Relaxed structures: Ca3RhCu

Films of Ca3RhCu with (001) faces were cut to different thicknesses. Each has the bulk's composition, and bare surfaces. Indices refer to the conventional cell of the ordered crystal (Pmmn). The in-plane lattice was held at the bulk's, and all atoms relaxed.

Ca3RhCu (Pmmn), relaxed in PBEsol (our DFT code):
{"group": "Pmmn", "origin": 2, "cell": {"a": 4.199, "b": 9.016, "c": 6.448}, "sites": [["Ca", "2a", 0.25, 0.25, 0.2441], ["Ca", "4e", 0.25, 0.0549, 0.7222], ["Cu", "2b", 0.25, 0.75, 0.0731], ["Rh", "2b", 0.25, 0.75, 0.4543]]}

Ca3RhCu (Pmmn), relaxed in GAM (VASP) (doubtful: it relaxed to a cell whose proportions differ from the given one's by over 8%):
{"group": "Pmmn", "origin": 2, "cell": {"a": 4.593, "b": 9.118, "c": 6.388}, "sites": [["Ca", "2a", 0.25, 0.25, 0.2555], ["Ca", "4e", 0.25, 0.0484, 0.7361], ["Cu", "2b", 0.25, 0.75, 0.0489], ["Rh", "2b", 0.25, 0.75, 0.4552]]}

Ca3RhCu (Pmmn), relaxed in r2SCAN+SOC (our DFT code):
{"group": "Pmmn", "origin": 2, "cell": {"a": 4.201, "b": 9.226, "c": 6.545}, "sites": [["Ca", "2a", 0.25, 0.25, 0.2469], ["Ca", "4e", 0.25, 0.0563, 0.7235], ["Cu", "2b", 0.25, 0.75, 0.074], ["Rh", "2b", 0.25, 0.75, 0.4492]]}

The (001) surface of Ca3RhCu (Pmmn), 6.5 Å film, relaxed in r2SCAN (our DFT code):
10
Lattice="4.1941 0 0 0 9.2325 0 0 0 18.5105" pbc="T T F"
Cu 2.097 0 6.971
Ca 2.097 4.616 7.145
Ca 0 1.714 8.032
Ca 0 7.519 8.032
Rh 0 4.616 9.086
Rh 2.097 0 9.424
Ca 2.097 2.902 10.478
Ca 2.097 6.33 10.478
Ca 0 0 11.366
Cu 0 4.616 11.54

The (001) surface of Ca3RhCu (Pmmn), 6.5 Å film, relaxed in PBEsol (our DFT code):
10
Lattice="4.1989 0 0 0 9.0162 0 0 0 18.5105" pbc="T T F"
Cu 2.099 0 6.974
Ca 2.099 4.508 7.164
Ca 0 1.682 8.047
Ca 0 7.334 8.047
Rh 0 4.508 9.086
Rh 2.099 0 9.424
Ca 2.099 2.826 10.464
Ca 2.099 6.19 10.464
Ca 0 0 11.346
Cu 0 4.508 11.537

The (001) surface of Ca3RhCu (Pmmn), 6.5 Å film, relaxed in GAM (VASP):
10
Lattice="4.5928 0 0 0 9.1205 0 0 0 18.5105" pbc="T T F"
Cu 2.296 0 6.722
Ca 2.296 4.56 7.243
Ca 0 1.731 7.99
Ca 0 7.389 7.99
Rh 0 4.56 9.212
Rh 2.296 0 9.299
Ca 2.296 2.829 10.52
Ca 2.296 6.292 10.52
Ca 0 0 11.267
Cu 0 4.56 11.788

The (001) surface of Ca3RhCu (Pmmn), 6.5 Å film, relaxed in r2SCAN+SOC (our DFT code):
10
Lattice="4.2012 0 0 0 9.2255 0 0 0 18.5105" pbc="T T F"
Cu 2.101 0 6.973
Ca 2.101 4.613 7.146
Ca 0 1.714 8.033
Ca 0 7.512 8.033
Rh 0 4.613 9.086
Rh 2.101 0 9.424
Ca 2.101 2.899 10.478
Ca 2.101 6.326 10.478
Ca 0 0 11.365
Cu 0 4.613 11.537

The (001) surface of Ca3RhCu (Pmmn), 12.9 Å film, relaxed in r2SCAN (our DFT code):
20
Lattice="4.1941 0 0 0 9.2325 0 0 0 24.9702" pbc="T T F"
Cu 2.097 0 6.638
Ca 2.097 4.616 7.184
Ca 0 1.708 7.846
Ca 0 7.524 7.846
Rh 2.097 0 9.085
Rh 0 4.616 9.105
Ca 2.097 2.845 10.433
Ca 2.097 6.388 10.433
Ca 0 0 11.138
Cu 0 4.616 11.586
Cu 2.097 0 13.384
Ca 2.097 4.616 13.832
Ca 0 1.771 14.538
Ca 0 7.461 14.538
Rh 2.097 0 15.865
Rh 0 4.616 15.885
Ca 2.097 2.908 17.125
Ca 2.097 6.324 17.125
Ca 0 0 17.786
Cu 0 4.616 18.332

The (001) surface of Ca3RhCu (Pmmn), 12.9 Å film, relaxed in PBEsol (our DFT code):
20
Lattice="4.1989 0 0 0 9.0162 0 0 0 24.9702" pbc="T T F"
Cu 2.099 0 6.708
Ca 2.099 4.508 7.26
Ca 0 1.682 7.916
Ca 0 7.334 7.916
Rh 2.099 0 9.15
Rh 0 4.508 9.162
Ca 2.099 2.768 10.474
Ca 2.099 6.248 10.474
Ca 0 0 11.157
Cu 0 4.508 11.643
Cu 2.099 0 13.328
Ca 2.099 4.508 13.813
Ca 0 1.74 14.496
Ca 0 7.276 14.496
Rh 2.099 0 15.809
Rh 0 4.508 15.82
Ca 2.099 2.826 17.054
Ca 2.099 6.19 17.054
Ca 0 0 17.71
Cu 0 4.508 18.262

The (001) surface of Ca3RhCu (Pmmn), 12.9 Å film, relaxed in GAM (VASP):
20
Lattice="4.5928 0 0 0 9.1205 0 0 0 24.9702" pbc="T T F"
Cu 2.296 0 6.477
Ca 2.296 4.56 7.408
Ca 0 1.76 7.863
Ca 0 7.36 7.863
Rh 2.296 0 9.027
Rh 0 4.56 9.344
Ca 2.296 2.74 10.663
Ca 2.296 6.38 10.663
Ca 0 0 11
Cu 0 4.56 11.997
Cu 2.296 0 12.973
Ca 2.296 4.56 13.97
Ca 0 1.82 14.307
Ca 0 7.3 14.307
Rh 2.296 0 15.626
Rh 0 4.56 15.944
Ca 2.296 2.8 17.107
Ca 2.296 6.321 17.107
Ca 0 0 17.562
Cu 0 4.56 18.493

The (001) surface of Ca3RhCu (Pmmn), 12.9 Å film, relaxed in r2SCAN+SOC (our DFT code):
20
Lattice="4.2012 0 0 0 9.2255 0 0 0 24.9702" pbc="T T F"
Cu 2.101 0 6.643
Ca 2.101 4.613 7.187
Ca 0 1.708 7.848
Ca 0 7.518 7.848
Rh 2.101 0 9.089
Rh 0 4.613 9.107
Ca 2.101 2.842 10.435
Ca 2.101 6.383 10.435
Ca 0 0 11.139
Cu 0 4.613 11.588
Cu 2.101 0 13.382
Ca 2.101 4.613 13.831
Ca 0 1.771 14.535
Ca 0 7.455 14.535
Rh 2.101 0 15.863
Rh 0 4.613 15.882
Ca 2.101 2.905 17.122
Ca 2.101 6.32 17.122
Ca 0 0 17.784
Cu 0 4.613 18.327

The (001) surface of Ca3RhCu (Pmmn), 19.4 Å film, relaxed in r2SCAN (our DFT code):
30
Lattice="4.1941 0 0 0 9.2325 0 0 0 31.43" pbc="T T F"
Cu 2.097 0 6.534
Ca 2.097 4.616 7.204
Ca 0 1.713 7.775
Ca 0 7.52 7.775
Rh 2.097 0 8.976
Rh 0 4.616 9.113
Ca 2.097 2.839 10.425
Ca 2.097 6.394 10.425
Ca 0 0 10.992
Cu 0 4.616 11.608
Cu 2.097 0 13.101
Ca 2.097 4.616 13.837
Ca 0 1.773 14.354
Ca 0 7.459 14.354
Rh 2.097 0 15.559
Rh 0 4.616 15.871
Ca 2.097 2.843 17.076
Ca 2.097 6.39 17.076
Ca 0 0 17.593
Cu 0 4.616 18.329
Cu 2.097 0 19.822
Ca 2.097 4.616 20.438
Ca 0 1.777 21.005
Ca 0 7.455 21.005
Rh 2.097 0 22.317
Rh 0 4.616 22.454
Ca 2.097 2.903 23.655
Ca 2.097 6.329 23.655
Ca 0 0 24.226
Cu 0 4.616 24.896

The (001) surface of Ca3RhCu (Pmmn), 19.4 Å film, relaxed in PBEsol (our DFT code):
30
Lattice="4.1989 0 0 0 9.0162 0 0 0 31.43" pbc="T T F"
Cu 2.099 0 6.667
Ca 2.099 4.508 7.329
Ca 0 1.687 7.902
Ca 0 7.329 7.902
Rh 2.099 0 9.104
Rh 0 4.508 9.216
Ca 2.099 2.763 10.519
Ca 2.099 6.253 10.519
Ca 0 0 11.07
Cu 0 4.508 11.714
Cu 2.099 0 13.11
Ca 2.099 4.508 13.872
Ca 0 1.746 14.372
Ca 0 7.271 14.372
Rh 2.099 0 15.569
Rh 0 4.508 15.861
Ca 2.099 2.763 17.058
Ca 2.099 6.254 17.058
Ca 0 0 17.558
Cu 0 4.508 18.32
Cu 2.099 0 19.716
Ca 2.099 4.508 20.36
Ca 0 1.745 20.911
Ca 0 7.271 20.911
Rh 2.099 0 22.214
Rh 0 4.508 22.326
Ca 2.099 2.821 23.528
Ca 2.099 6.195 23.528
Ca 0 0 24.101
Cu 0 4.508 24.763

The (001) surface of Ca3RhCu (Pmmn), 19.4 Å film, relaxed in GAM (VASP):
30
Lattice="4.5928 0 0 0 9.1205 0 0 0 31.43" pbc="T T F"
Cu 2.296 0 6.505
Ca 2.296 4.56 7.475
Ca 0 1.769 7.89
Ca 0 7.351 7.89
Rh 2.296 0 9.045
Rh 0 4.56 9.396
Ca 2.296 2.748 10.719
Ca 2.296 6.373 10.719
Ca 0 0 10.966
Cu 0 4.56 12.067
Cu 2.296 0 12.858
Ca 2.296 4.56 14.078
Ca 0 1.844 14.229
Ca 0 7.277 14.229
Rh 2.296 0 15.442
Rh 0 4.56 15.988
Ca 2.296 2.716 17.201
Ca 2.296 6.404 17.201
Ca 0 0 17.352
Cu 0 4.56 18.572
Cu 2.296 0 19.363
Ca 2.296 4.56 20.464
Ca 0 1.812 20.711
Ca 0 7.308 20.711
Rh 2.296 0 22.034
Rh 0 4.56 22.385
Ca 2.296 2.791 23.54
Ca 2.296 6.33 23.54
Ca 0 0 23.955
Cu 0 4.56 24.925

The (001) surface of Ca3RhCu (Pmmn), 19.4 Å film, relaxed in r2SCAN+SOC (our DFT code):
30
Lattice="4.2012 0 0 0 9.2255 0 0 0 31.43" pbc="T T F"
Cu 2.101 0 6.541
Ca 2.101 4.613 7.208
Ca 0 1.712 7.779
Ca 0 7.513 7.779
Rh 2.101 0 8.981
Rh 0 4.613 9.117
Ca 2.101 2.836 10.429
Ca 2.101 6.389 10.429
Ca 0 0 10.996
Cu 0 4.613 11.612
Cu 2.101 0 13.102
Ca 2.101 4.613 13.838
Ca 0 1.773 14.355
Ca 0 7.453 14.355
Rh 2.101 0 15.559
Rh 0 4.613 15.871
Ca 2.101 2.84 17.075
Ca 2.101 6.386 17.075
Ca 0 0 17.592
Cu 0 4.613 18.328
Cu 2.101 0 19.818
Ca 2.101 4.613 20.434
Ca 0 1.776 21.001
Ca 0 7.449 21.001
Rh 2.101 0 22.313
Rh 0 4.613 22.449
Ca 2.101 2.9 23.651
Ca 2.101 6.325 23.651
Ca 0 0 24.222
Cu 0 4.613 24.889
